Relaxed structures: PtNi2Al3

Films of PtNi2Al3 with (10-10) faces were cut to different thicknesses. Each has the bulk's composition, and bare surfaces. Indices refer to the conventional cell of the ordered crystal (P-3m1). On the cubic axes of the simpler crystal in which Ni and Pt aren't told apart, (10-10) is of the type {211}. The in-plane lattice was held at the bulk's, and all atoms relaxed.

PtNi2Al3 (P-3m1), relaxed in r2SCAN:
{"group": "P-3m1", "cell": {"a": 4.152, "c": 10.208}, "sites": [["Al", "2c", 0, 0, 0.24], ["Al", "2d", "1/3", "2/3", 0.417], ["Al", "2d", "1/3", "2/3", 0.9242], ["Ni", "1a", 0, 0, 0], ["Ni", "1b", 0, 0, 0.5], ["Ni", "2d", "1/3", "2/3", 0.1635], ["Pt", "2d", "1/3", "2/3", 0.6697]]}

PtNi2Al3 (P-3m1), relaxed in PBEsol:
{"group": "P-3m1", "cell": {"a": 4.149, "c": 10.196}, "sites": [["Al", "2c", 0, 0, 0.2401], ["Al", "2d", "1/3", "2/3", 0.4171], ["Al", "2d", "1/3", "2/3", 0.9244], ["Ni", "1a", 0, 0, 0], ["Ni", "1b", 0, 0, 0.5], ["Ni", "2d", "1/3", "2/3", 0.1641], ["Pt", "2d", "1/3", "2/3", 0.6699]]}

The (10-10) surface of PtNi2Al3 (P-3m1), 3.6 Å film, relaxed in r2SCAN:
12
Lattice="4.1524 0 0 0 10.2081 0 0 0 15.3952" pbc="T T F"
Al 0 4.216 6.485
Pt 0 6.763 6.631
Al 0 9.386 6.573
Ni 0 1.604 6.679
Al 2.076 2.529 7.616
Ni 2.076 0 7.698
Ni 2.076 5.104 7.698
Al 2.076 7.679 7.779
Ni 0 8.604 8.716
Al 0 0.822 8.822
Pt 0 3.445 8.764
Al 0 5.992 8.91

The (10-10) surface of PtNi2Al3 (P-3m1), 3.6 Å film, relaxed in PBEsol:
12
Lattice="4.1485 0 0 0 10.1957 0 0 0 15.3952" pbc="T T F"
Al 0 4.221 6.462
Pt 0 6.753 6.65
Al 0 9.383 6.553
Ni 0 1.606 6.696
Al 2.074 2.522 7.623
Ni 2.074 0 7.698
Ni 2.074 5.098 7.698
Al 2.074 7.674 7.773
Pt 0 3.443 8.745
Ni 0 8.59 8.699
Al 0 0.812 8.842
Al 0 5.975 8.933

The (10-10) surface of PtNi2Al3 (P-3m1), 7.2 Å film, relaxed in r2SCAN:
24
Lattice="4.1524 0 0 0 10.2081 0 0 0 18.9879" pbc="T T F"
Al 0 4.166 6.525
Pt 0 6.706 6.665
Al 0 9.351 6.674
Ni 0 1.574 6.786
Al 2.076 2.509 7.458
Al 2.076 7.713 7.528
Ni 2.076 0.048 7.694
Ni 2.076 5.039 7.667
Al 0 5.918 8.941
Al 0 0.754 8.987
Pt 0 3.349 8.974
Ni 0 8.488 9.024
Ni 2.076 1.72 9.964
Al 2.076 4.29 10.046
Pt 2.076 6.859 10.014
Al 2.076 9.454 10.001
Ni 0 5.169 11.321
Ni 0 10.161 11.294
Al 0 2.495 11.46
Al 0 7.699 11.53
Ni 2.076 8.634 12.202
Al 2.076 0.857 12.314
Pt 2.076 3.502 12.323
Al 2.076 6.043 12.463

The (10-10) surface of PtNi2Al3 (P-3m1), 7.2 Å film, relaxed in PBEsol:
24
Lattice="4.1485 0 0 0 10.1957 0 0 0 18.9879" pbc="T T F"
Al 0 4.178 6.513
Pt 0 6.712 6.679
Al 0 9.349 6.67
Ni 0 1.581 6.795
Al 2.074 2.52 7.453
Al 2.074 7.714 7.543
Ni 2.074 0.067 7.694
Ni 2.074 5.055 7.666
Al 0 0.749 8.994
Pt 0 3.342 8.961
Al 0 5.909 8.953
Ni 0 8.464 9.029
Ni 2.074 1.732 9.959
Al 2.074 4.287 10.035
Pt 2.074 6.853 10.027
Al 2.074 9.446 9.994
Ni 0 5.141 11.321
Ni 0 10.129 11.294
Al 0 2.482 11.445
Al 0 7.676 11.535
Ni 2.074 8.614 12.193
Al 2.074 0.846 12.318
Pt 2.074 3.484 12.309
Al 2.074 6.018 12.475

The (10-10) surface of PtNi2Al3 (P-3m1), 10.8 Å film, relaxed in r2SCAN:
36
Lattice="4.1524 0 0 0 10.2081 0 0 0 22.5807" pbc="T T F"
Al 0 4.131 6.458
Pt 0 6.675 6.635
Al 0 9.322 6.641
Ni 0 1.532 6.749
Al 2.076 2.447 7.457
Al 2.076 7.668 7.539
Ni 2.076 4.98 7.673
Ni 2.076 10.182 7.729
Pt 0 3.343 8.901
Al 0 5.907 8.911
Al 0 0.746 8.956
Ni 0 8.517 8.98
Ni 2.076 1.699 10.051
Al 2.076 4.243 10.078
Pt 2.076 6.83 10.063
Al 2.076 9.422 10.098
Ni 0 0 11.29
Al 0 2.465 11.279
Ni 0 5.104 11.29
Al 0 7.743 11.302
Al 2.076 0.786 12.482
Pt 2.076 3.378 12.517
Al 2.076 5.965 12.502
Ni 2.076 8.509 12.53
Ni 0 1.691 13.601
Al 0 9.462 13.625
Al 0 4.301 13.67
Pt 0 6.865 13.679
Ni 2.076 0.026 14.852
Ni 2.076 5.228 14.908
Al 2.076 2.54 15.042
Al 2.076 7.761 15.124
Ni 0 8.676 15.832
Al 0 0.886 15.94
Pt 0 3.533 15.946
Al 0 6.077 16.123

The (10-10) surface of PtNi2Al3 (P-3m1), 10.8 Å film, relaxed in PBEsol:
36
Lattice="4.1485 0 0 0 10.1957 0 0 0 22.5807" pbc="T T F"
Al 0 4.135 6.45
Pt 0 6.673 6.642
Al 0 9.315 6.632
Ni 0 1.536 6.758
Al 2.074 2.448 7.461
Al 2.074 7.66 7.547
Ni 2.074 4.985 7.678
Ni 2.074 10.175 7.73
Pt 0 3.337 8.898
Al 0 5.898 8.917
Al 0 0.742 8.96
Ni 0 8.496 8.98
Ni 2.074 1.701 10.052
Al 2.074 4.238 10.077
Pt 2.074 6.824 10.068
Al 2.074 9.411 10.098
Ni 0 0 11.29
Al 0 2.463 11.276
Ni 0 5.098 11.29
Al 0 7.732 11.304
Al 2.074 0.784 12.483
Pt 2.074 3.372 12.512
Al 2.074 5.958 12.503
Ni 2.074 8.495 12.529
Ni 0 1.7 13.601
Al 0 9.454 13.621
Al 0 4.298 13.664
Pt 0 6.859 13.682
Ni 2.074 0.021 14.851
Ni 2.074 5.211 14.903
Al 2.074 2.536 15.034
Al 2.074 7.747 15.12
Ni 0 8.66 15.822
Al 0 0.881 15.949
Pt 0 3.523 15.939
Al 0 6.06 16.131
